W3Co3C (Fd-3m)

The starting structure is Materials Project mp-1192636.

VASP relaxed the atoms and the lattice in PBE, with PBE PAW potentials (C, Co, W_sv), a 520 eV cutoff, Gaussian smearing of 0.1 eV and 4×4×4 k-points along the computed cell's own vectors. The spins are collinear and spin–orbit coupling is left out, so no moment has an orbital part. An atom's moment is the part within a sphere round it, so the atoms' moments needn't add up to the cell's. In a test, such moments on V to Ni lay typically 0.2 to 0.4 μB from measured ordered moments. In a test, a search of spin orders like the one below ended with antiparallel spins for three in four known antiferromagnets, and with parallel ones for seven in eight ferromagnets.

Computing times, on virtual CPUs of a shared server
Method | k-points | Work | Runs | Total CPU time
PBE (VASP) | 4×4×4 | 1 cell of 28 atoms, relaxed | 5 | 5 h
A total includes any relaxation, mostly from another method's geometry, and further runs for band edges, spin states, other properties or references, whose cells and meshes can differ.

The PBE formation energy is against the pure elements, each relaxed by the same method, and has no fitted corrections. In a test on known compounds, such values lay typically 0.05 eV per atom from measured enthalpies, and over 0.18 in one case of ten. It doesn't show whether the crystal is stable against other compounds.

The crystal is cubic (Fd-3m). Its 28-atom cell in extended XYZ format, in Å:
28
Lattice="0 5.5311 5.5311 5.5311 0 5.5311 5.5311 5.5311 0" pbc="T T T"
C 4.148 4.148 6.914
C 4.148 6.914 4.148
C 6.914 4.148 4.148
C 6.914 6.914 6.914
Co 4.148 4.148 1.383
Co 4.148 1.383 4.148
Co 1.383 4.148 4.148
Co 1.383 1.383 1.383
Co 1.876 1.876 3.655
Co 1.876 3.655 1.876
Co 3.655 1.876 1.876
Co 3.655 3.655 3.655
Co 6.421 6.421 10.173
Co 6.421 10.173 6.421
Co 10.173 6.421 6.421
Co 10.173 10.173 10.173
W 8.297 8.297 10.539
W 8.297 6.054 8.297
W 6.054 8.297 8.297
W 8.297 8.297 6.054
W 8.297 10.539 8.297
W 10.539 8.297 8.297
W 5.531 5.531 3.289
W 5.531 7.773 5.531
W 7.773 5.531 5.531
W 5.531 5.531 7.773
W 5.531 3.289 5.531
W 3.289 5.531 5.531

Spin moments in μB, in the same order of atoms:
PBE: 0.01 0.01 0.01 0.01 1.06 1.06 1.06 1.06 0.99 0.99 0.99 0.99 0.99 0.99 0.99 0.99 0.04 0.04 0.04 0.04 0.04 0.04 0.04 0.04 0.04 0.04 0.04 0.04

Property | Method and value
Net spin moment of the 28-atom cell | PBE gives 12.84 μB
Formation energy | PBE gives −0.015 eV/atom
Volume | PBE gives 12.09 Å³ per atom

In PBE the state given has parallel spins, and no gap or one of under 0.1 eV. Its spins started with sizes of 2.5 μB on Co. The crystal was first relaxed from a start with parallel spins, and two other patterns of signs were then tried at that geometry. The first state is the one given. The nearest other had antiparallel spins that don't cancel, with a net moment of 1.41 μB for this cell, and lay 34 meV per atom of Co above it. An order that wasn't tried may lie lower. The relaxation kept the symmetry of the atoms and their starting spins. Any distortions of under 0.02 Å were then averaged out.

The measured lattice constant a is 11.112 Å (quoted by Suetin et al., 2009), while PBE gives 11.062 Å.